Relaxed structures: Co2N

In Co2N, a fraction x of the N atoms was replaced by C. Every composition used one cell of 12 atoms with 4 of these sites, and the atoms and the lattice relaxed.

Co8CN3 (C2/m), relaxed in PBEsol (VASP):
{"group": "C2/m", "cell": {"a": 8.503, "b": 5.612, "c": 6.124, "beta": 133.53}, "sites": [["C", "2a", 0, 0, 0], ["Co", "4i", 0.2006, 0.5, 0.6698], ["Co", "4i", 0.2011, 0, 0.6738], ["Co", "8j", 0.0294, 0.2527, 0.8285], ["N", "2b", 0, 0.5, 0], ["N", "4h", 0, 0.25, 0.5]]}

Co8C3N (C2/m), relaxed in PBEsol (VASP):
{"group": "C2/m", "cell": {"a": 8.575, "b": 5.664, "c": 6.093, "beta": 134.44}, "sites": [["C", "2d", 0, 0.5, 0.5], ["C", "4g", 0, 0.2503, 0], ["Co", "4i", 0.0411, 0, 0.8428], ["Co", "4i", 0.0438, 0.5, 0.8463], ["Co", "8j", 0.197, 0.2474, 0.6553], ["N", "2c", 0, 0, 0.5]]}
